Relaxed structures: Y2CuGa

In Y2CuGa, every Ga atom was replaced by Al, In or Au. Each began in the structure of Y2CuGa, and the atoms and the lattice relaxed within its symmetry.

Y2CuGa (Fm-3m), relaxed in WC (GPAW):
{"group": "Fm-3m", "cell": {"a": 6.986}, "sites": [["Cu", "4a", 0, 0, 0], ["Ga", "4b", 0, 0, 0.5], ["Y", "8c", 0.25, 0.25, 0.25]]}

Y2CuGa (Fm-3m), relaxed in rSCAN (VASP):
{"group": "Fm-3m", "cell": {"a": 7.053}, "sites": [["Cu", "4a", 0, 0, 0], ["Ga", "4b", 0, 0, 0.5], ["Y", "8c", 0.25, 0.25, 0.25]]}

Y2CuGa (Fm-3m), relaxed in MS0 (VASP):
{"group": "Fm-3m", "cell": {"a": 7.059}, "sites": [["Cu", "4a", 0, 0, 0], ["Ga", "4b", 0, 0, 0.5], ["Y", "8c", 0.25, 0.25, 0.25]]}

Y2CuGa (Fm-3m), relaxed in HISS (our DFT code):
{"group": "Fm-3m", "cell": {"a": 7.087}, "sites": [["Cu", "4a", 0, 0, 0], ["Ga", "4b", 0, 0, 0.5], ["Y", "8c", 0.25, 0.25, 0.25]]}

Y2CuAl (Fm-3m), unstable to distortion according to a learned potential, relaxed in WC (GPAW):
{"group": "Fm-3m", "cell": {"a": 7.055}, "sites": [["Al", "4b", 0, 0, 0.5], ["Cu", "4a", 0, 0, 0], ["Y", "8c", 0.25, 0.25, 0.25]]}

Y2CuAl (Fm-3m), unstable to distortion according to a learned potential, relaxed in rSCAN (VASP):
{"group": "Fm-3m", "cell": {"a": 7.125}, "sites": [["Al", "4b", 0, 0, 0.5], ["Cu", "4a", 0, 0, 0], ["Y", "8c", 0.25, 0.25, 0.25]]}

Y2CuAl (Fm-3m), unstable to distortion according to a learned potential, relaxed in MS0 (VASP):
{"group": "Fm-3m", "cell": {"a": 7.134}, "sites": [["Al", "4b", 0, 0, 0.5], ["Cu", "4a", 0, 0, 0], ["Y", "8c", 0.25, 0.25, 0.25]]}

Y2CuAl (Fm-3m), unstable to distortion according to a learned potential, relaxed in HSE06 (our DFT code):
{"group": "Fm-3m", "cell": {"a": 7.164}, "sites": [["Al", "4b", 0, 0, 0.5], ["Cu", "4a", 0, 0, 0], ["Y", "8c", 0.25, 0.25, 0.25]]}

Y2CuAl (Fm-3m), unstable to distortion according to a learned potential, relaxed in HISS (our DFT code):
{"group": "Fm-3m", "cell": {"a": 7.164}, "sites": [["Al", "4b", 0, 0, 0.5], ["Cu", "4a", 0, 0, 0], ["Y", "8c", 0.25, 0.25, 0.25]]}

Y2CuIn (Fm-3m), relaxed in WC (GPAW):
{"group": "Fm-3m", "cell": {"a": 7.191}, "sites": [["Cu", "4a", 0, 0, 0], ["In", "4b", 0, 0, 0.5], ["Y", "8c", 0.25, 0.25, 0.25]]}

Y2CuIn (Fm-3m), relaxed in rSCAN (VASP):
{"group": "Fm-3m", "cell": {"a": 7.276}, "sites": [["Cu", "4a", 0, 0, 0], ["In", "4b", 0, 0, 0.5], ["Y", "8c", 0.25, 0.25, 0.25]]}

Y2CuIn (Fm-3m), relaxed in MS0 (VASP):
{"group": "Fm-3m", "cell": {"a": 7.271}, "sites": [["Cu", "4a", 0, 0, 0], ["In", "4b", 0, 0, 0.5], ["Y", "8c", 0.25, 0.25, 0.25]]}

Y2CuIn (Fm-3m), relaxed in HSE06 (our DFT code):
{"group": "Fm-3m", "cell": {"a": 7.311}, "sites": [["Cu", "4a", 0, 0, 0], ["In", "4b", 0, 0, 0.5], ["Y", "8c", 0.25, 0.25, 0.25]]}

Y2CuIn (Fm-3m), relaxed in HISS (our DFT code):
{"group": "Fm-3m", "cell": {"a": 7.31}, "sites": [["Cu", "4a", 0, 0, 0], ["In", "4b", 0, 0, 0.5], ["Y", "8c", 0.25, 0.25, 0.25]]}

Y2CuAu (Fm-3m), relaxed in WC (GPAW):
{"group": "Fm-3m", "cell": {"a": 6.996}, "sites": [["Au", "4b", 0, 0, 0.5], ["Cu", "4a", 0, 0, 0], ["Y", "8c", 0.25, 0.25, 0.25]]}

Y2CuAu (Fm-3m), relaxed in rSCAN (VASP):
{"group": "Fm-3m", "cell": {"a": 7.057}, "sites": [["Au", "4b", 0, 0, 0.5], ["Cu", "4a", 0, 0, 0], ["Y", "8c", 0.25, 0.25, 0.25]]}

Y2CuAu (Fm-3m), relaxed in MS0 (VASP):
{"group": "Fm-3m", "cell": {"a": 7.046}, "sites": [["Au", "4b", 0, 0, 0.5], ["Cu", "4a", 0, 0, 0], ["Y", "8c", 0.25, 0.25, 0.25]]}

Y2CuAu (Fm-3m), relaxed in HISS (our DFT code):
{"group": "Fm-3m", "cell": {"a": 7.101}, "sites": [["Au", "4b", 0, 0, 0.5], ["Cu", "4a", 0, 0, 0], ["Y", "8c", 0.25, 0.25, 0.25]]}

Y2CuAu (Fm-3m), held on the lattice of Y2CuGa, relaxed in WC (GPAW):
{"group": "Fm-3m", "cell": {"a": 6.986}, "sites": [["Au", "4b", 0, 0, 0.5], ["Cu", "4a", 0, 0, 0], ["Y", "8c", 0.25, 0.25, 0.25]]}

Y2CuAu (Fm-3m), held on the lattice of Y2CuGa, relaxed in rSCAN (VASP):
{"group": "Fm-3m", "cell": {"a": 7.053}, "sites": [["Au", "4b", 0, 0, 0.5], ["Cu", "4a", 0, 0, 0], ["Y", "8c", 0.25, 0.25, 0.25]]}

Y2CuAu (Fm-3m), held on the lattice of Y2CuGa, relaxed in MS0 (VASP):
{"group": "Fm-3m", "cell": {"a": 7.059}, "sites": [["Au", "4b", 0, 0, 0.5], ["Cu", "4a", 0, 0, 0], ["Y", "8c", 0.25, 0.25, 0.25]]}

Y2CuAu (Fm-3m), held on the lattice of Y2CuGa, relaxed in HISS (our DFT code):
{"group": "Fm-3m", "cell": {"a": 7.087}, "sites": [["Au", "4b", 0, 0, 0.5], ["Cu", "4a", 0, 0, 0], ["Y", "8c", 0.25, 0.25, 0.25]]}
